Relaxed structures: Ir

In pure Ir, one Ir atom in 27 was replaced by Co, Ag or Pt. All runs used one cell of 27 atoms, in which the atoms and the lattice relaxed.

Co substituting for Ir in Ir (Fm-3m), 1 in 27, spin-polarized, relaxed in PBEsol (VASP):
{"group": "Fm-3m", "cell": {"a": 11.466}, "sites": [["Co", "4a", 0, 0, 0], ["Ir", "24e", 0, 0, 0.3329], ["Ir", "32f", 0.1669, 0.1669, 0.3331], ["Ir", "48h", 0, 0.1656, 0.1656]]}

Ag substituting for Ir in Ir (Fm-3m), 1 in 27, relaxed in PBEsol (VASP):
{"group": "Fm-3m", "cell": {"a": 11.52}, "sites": [["Ag", "4a", 0, 0, 0], ["Ir", "24e", 0, 0, 0.3326], ["Ir", "32f", 0.1668, 0.1668, 0.3332], ["Ir", "48h", 0, 0.1686, 0.1686]]}

Pt substituting for Ir in Ir (Fm-3m), 1 in 27, relaxed in PBEsol (VASP):
{"group": "Fm-3m", "cell": {"a": 11.509}, "sites": [["Ir", "24e", 0, 0, 0.3332], ["Ir", "32f", 0.1667, 0.1667, 0.3333], ["Ir", "48h", 0, 0.1679, 0.1679], ["Pt", "4a", 0, 0, 0]]}
